Orthorhombic TiGeSeTe3 from first principles

TiGeSeTe3 was derived from ZrGeSeTe3 (Cmc21) by replacing Zr by Ti.

Method
We optimised the atoms and lattice with plane-wave r2SCAN+D3(BJ) in VASP, keeping the symmetry. We then ran the hybrid HSE06+D3(BJ) (VASP) on the result. For comparison we relaxed it with rev-vdW-DF2 (VASP).

Computing times, on virtual CPUs of a shared Intel Xeon server
Method | k-points | One run
r2SCAN+D3(BJ) (VASP) | 8×8×3 | not given
r2SCAN+D3(BJ) (GPAW) | 8×8×3 | 10 min on 8 CPUs
rev-vdW-DF2 (VASP) | 8×8×3 | not given
HSE06+D3(BJ) (VASP) | 5×5×2 | not given
One run is the wall time to compute the 12-atom cell from scratch, at fixed geometry with those k-points, plus any analysis of its bands, orbitals and charges, which differs between methods.

Spin-orbit coupling is left out of the properties listed below, though the crystal holds Te.

Structure
The crystal is orthorhombic (Cmc21). Its primitive cell in extended XYZ format, in Å:
12
Lattice="-3.8392 0 0 -1.9196 8.3441 0 0 0 -10.2374" pbc="T T T"
Ge -3.839 4.563 -8.331
Ge -1.92 3.781 -3.212
Se -3.839 4.054 -5.905
Se -1.92 4.29 -0.786
Ti -3.839 2.629 -10.217
Ti -1.92 5.715 -5.098
Te -3.839 1.987 -2.912
Te -1.92 6.357 -8.031
Te -3.839 6.452 -3.03
Te -1.92 1.892 -8.149
Te -3.839 7.825 -5.359
Te -1.92 0.519 -0.24

Ti has 1 Ge at 2.70, 2 Se at 2.66 and 5 Te at 2.86 to 3.00 Å.

Properties
Property | r2SCAN+D3(BJ) | HSE06+D3(BJ) | rev-vdW-DF2
Band gap (eV) | 0.43 | 0.90 | 0.18
Formation energy (eV/atom) | −0.523 | n/a | −0.462
Volume per atom (Å³) | 27.33 | n/a | 27.20
Harmonic-mean electron mass (m_e) | 0.663 | n/a | n/a
Harmonic-mean hole mass (m_e) | 0.59 | n/a | n/a

In r2SCAN+D3(BJ) the gap is indirect; the valence edge is mainly Ti d and Te p; the conduction edge is mainly Ti d.